Relaxed structures: Ti3Ir2Ge3

In Ti3Ir2Ge3, every Ge atom was replaced by Si or Ga. Each began in the structure of Ti3Ir2Ge3, and the atoms and the lattice relaxed within its symmetry.

Ti3Ir2Ge3 (P-62m), relaxed in PBEsol:
{"group": "P-62m", "cell": {"a": 7.036, "c": 2.894}, "sites": [["Ge", "3g", 0, 0.2766, 0.5], ["Ir", "2d", "1/3", "2/3", 0.5], ["Ti", "3f", 0, 0.6471, 0]]}

Ti3Ir2Si3 (P-62m), relaxed in r2SCAN:
{"group": "P-62m", "cell": {"a": 6.982, "c": 2.884}, "sites": [["Ir", "2d", "1/3", "2/3", 0.5], ["Si", "3g", 0, 0.3054, 0.5], ["Ti", "3f", 0, 0.6747, 0]]}

Ti3Ir2Si3 (P-62m), held on the lattice of Ti3Ir2Ge3, relaxed in PBEsol:
{"group": "P-62m", "cell": {"a": 7.036, "c": 2.894}, "sites": [["Ir", "2d", "1/3", "2/3", 0.5], ["Si", "3g", 0, 0.3057, 0.5], ["Ti", "3f", 0, 0.6712, 0]]}

Ti3Ir2Si3 (P-62m), held on the lattice of Ti3Ir2Ge3, relaxed in r2SCAN:
{"group": "P-62m", "cell": {"a": 7.073, "c": 2.919}, "sites": [["Ir", "2d", "1/3", "2/3", 0.5], ["Si", "3g", 0, 0.3098, 0.5], ["Ti", "3f", 0, 0.6751, 0]]}
